Crystal record: Cd6HgSeTe6 (Cm)

Cd6HgSeTe6 was modelled from Cd6ZnSeTe6 (Cm; itself made from CdTe by substitution) by replacing Zn by Hg.

How was it computed?
The geometry is from r2SCAN (VASP, 450 eV cutoff) under symmetry constraints. Single-point runs followed with the hybrid HSE06@PBE (GPAW). Values from PBE (VASP) follow a separate relaxation.

Computing times, on virtual CPUs of a shared server
Method | k-points | One run
r2SCAN (VASP) | 6×6×3 | not given
r2SCAN (GPAW) | 6×6×3 | 59 min on 8 CPUs
PBE (VASP) | 6×6×3 | not given
MS2 (VASP) | 6×6×3 | not given
HSE06@PBE (GPAW) | 3×3×2 | 14 min on 6 CPUs
One run is the wall time to compute the 14-atom cell from scratch, at fixed geometry with those k-points, plus any analysis of its bands, orbitals and charges, which differs between methods.

Spin-orbit coupling is left out of the properties listed below, though the crystal holds Hg and Te.

What does the calculation predict?
Band gap (eV): r2SCAN gives 0.78, HSE06@PBE gives 1.02, PBE gives 0.26
Formation energy (eV/atom): r2SCAN gives −0.531, PBE gives −0.433
Volume per atom (Å³): r2SCAN gives 34.32, PBE gives 35.34
Harmonic-mean electron mass (m_e): r2SCAN gives 0.072

In r2SCAN the gap is direct; the valence edge is mainly Te p; the conduction edge is mainly Cd s and Te s.

What is known of its stability?
At 0 K, the machine-learned potential PET-OMAD-S finds no imaginary vibration in a supercell of 28 atoms.

Where are the atoms?
Monoclinic, Cm (No. 8), with a = 19.990 Å, b = 4.603 Å, c = 11.255 Å, β = 111.9°
Hg 2a (0.9984, 0, 0.9930)
Se 2a (0.7135, 0, 0.3938)
Cd 2a (0.2835, 0, 0.8623), 2a (0.5705, 0, 0.7110), 2a (0.8497, 0, 0.5631), 2a (0.1499, 0, 0.4243), 2a (0.4324, 0, 0.2885), 2a (0.7155, 0, 0.1574)
Te 2a (0.2866, 0, 0.1156), 2a (0.5742, 0, 0.9651), 2a (0.8538, 0, 0.8187), 2a (0.1426, 0, 0.6721), 2a (0.4252, 0, 0.5350), 2a (0.0043, 0, 0.2502)